Relaxed structures: KCo2SbAs

Films of KCo2SbAs with (100) faces were cut to different thicknesses. Each has the bulk's composition, and bare surfaces. Indices refer to the conventional cell of the ordered crystal (I4mm). The in-plane lattice was held at the bulk's, and all atoms relaxed.

The (100) surface of KCo2SbAs (I4mm), 3.8 Å film, relaxed in PBEsol (GPAW):
10
Lattice="14.2767 0 0 0 3.7907 0 0 0 14.8926" pbc="T T F"
As 2.728 1.895 5.906
Sb 11.595 1.895 5.937
Co 3.68 0 6.603
Co 10.394 0 6.82
K 0.158 0 7.356
K 7.296 1.895 7.537
Co 3.256 1.895 8.073
Co 10.818 1.895 8.29
Sb 4.456 0 8.956
As 9.866 0 8.987

The (100) surface of KCo2SbAs (I4mm), 5.7 Å film, relaxed in PBEsol (GPAW):
15
Lattice="14.2767 0 0 0 3.7907 0 0 0 16.7852" pbc="T T F"
K 7.307 1.895 6.05
As 2.558 1.895 6.444
Co 3.664 0 6.721
Sb 11.907 1.895 6.79
Co 10.435 0 6.996
K 0.441 0 8.393
Sb 5.406 0 8.393
As 8.659 0 8.393
Co 3.769 1.895 8.393
Co 9.921 1.895 8.393
Co 10.435 0 9.789
Sb 11.907 1.895 9.995
Co 3.664 0 10.065
As 2.558 1.895 10.342
K 7.307 1.895 10.735

The (100) surface of KCo2SbAs (I4mm), 7.6 Å film, relaxed in PBEsol (GPAW):
20
Lattice="14.2767 0 0 0 3.7907 0 0 0 18.6778" pbc="T T F"
Sb 11.225 1.895 6.233
As 3.515 1.895 6.417
K 6.965 1.895 6.624
Co 9.884 0 6.902
K 0.563 0 7.218
Co 3.939 0 7.383
Co 10.109 1.895 8.541
Co 3.816 1.895 8.782
As 8.886 0 8.895
Sb 12.482 1.895 9.277
Sb 5.344 0 9.401
As 1.748 1.895 9.783
Co 10.954 0 9.896
Co 2.971 0 10.137
Co 11.077 1.895 11.295
K 7.701 1.895 11.459
Co 2.745 1.895 11.776
K 14.104 0 12.054
As 10.653 0 12.261
Sb 4.087 0 12.445
